Crystal record: CsCdTlF4 (I4mm)

This crystal was derived from CsMgTlF4 (I4mm) by replacing Mg by Cd.

Method
Structure relaxed by r2SCAN in our DFT code. Also run on that structure: G0W0@PBEsol (VASP). Relaxed separately: PBEsol (our DFT code).

Computing times, on virtual CPUs of a shared AMD EPYC server
Method | k-points | One run
r2SCAN (our DFT code) | 6×6×6 | 49 s on 1 CPU
PBEsol (our DFT code) | 6×6×6 | 29 s on 1 CPU
r2SCAN+D3(BJ) (our DFT code) | 6×6×6 | 33 s on 1 CPU
DD-r2SCANH+SOC (our DFT code) | 3×3×3 | 3.9 min on 2 CPUs
HSE06 (our DFT code) | 4×4×4 | 76 s on 1 CPU
G0W0@PBEsol (VASP) | 4×4×4 | not given
evGW0@r2SCAN (VASP) | 2×2×2 | not given
G0W0+BSE (VASP) | 5×5×5 | not given
One run is the wall time to compute the 7-atom cell from scratch, at fixed geometry with those k-points, plus any analysis of its bands, orbitals and charges, which differs between methods. One run of DD-r2SCANH+SOC (our DFT code) leaves out the run for its permittivity. Semilocal runs correct the energies, forces and stresses of HSE06 (our DFT code) for a coarse k-mesh, and a single run's time leaves them out. The time of a method with +BSE in its name includes its semilocal bands and screening, but not the run whose gap it borrows.

A machine-learned potential finds that this structure, once disturbed, distorts and gains at least 8 meV per atom. The G0W0@PBEsol gap is rough, as its basis and k-mesh aren't fully converged. Spin-orbit coupling is left out of the properties listed below, though the crystal holds Tl.

Structure
data_CsCdTlF4
_symmetry_space_group_name_H-M 'I4mm'
_symmetry_Int_Tables_number 107
_cell_length_a 4.436
_cell_length_b 4.436
_cell_length_c 14.357
_cell_angle_alpha 90
_cell_angle_beta 90
_cell_angle_gamma 90
loop_
_atom_site_label
_atom_site_fract_x
_atom_site_fract_y
_atom_site_fract_z
F1 0 0 0.4954
F2 0 0 0.1884
F3 0 0.5 0.3345
Cd1 0 0 0.3412
Cs1 0 0 0.9921
Tl1 0 0 0.7006

Properties
Property | r2SCAN | G0W0@PBEsol | PBEsol
Band gap (eV) | 4.50 | 6.22 | 3.82
Formation energy (eV/atom) | −2.449 | n/a | −2.192
Volume per atom (Å³) | 20.18 | n/a | 19.87
Harmonic-mean electron mass (m_e) | 0.585 | n/a | 0.593
Harmonic-mean hole mass (m_e) | 2.01 | n/a | 2.02

In r2SCAN the gap is indirect; the valence edge is mainly F p and Tl s. The self-consistent evGW0@r2SCAN in the program VASP gives a band gap of 6.88 eV. AK13 in the program VASP disagrees on the harmonic-mean electron mass, giving 0.824 m_e. Excitons were added by the Bethe-Salpeter equation (G0W0+BSE, in VASP), on PBEsol bands moved rigidly to the gap of G0W0@PBEsol. In tests, such excitons' binding energies lay up to 35% above those of published calculations. The ions are held still. In a polar crystal their screening weakens the real binding, at times severalfold if it is well under 1 eV. The equation's k-mesh and limited bands can put its refractive index 5% off, or 10% near the absorption edge. Too narrow a borrowed gap puts the excitons too low by as much, and an index too high. In G0W0+BSE, the lowest direct exciton's binding energy is 0.99 eV, the lowest bright exciton's energy is 5.70 eV and the mean refractive index at 589 nm is 1.75. The binding energy counts from the smallest direct gap, and that exciton is bright.

Stability
At 0 K, r2SCAN finds it unstable, with imaginary vibration at the zone centre (down to 56i cm⁻¹).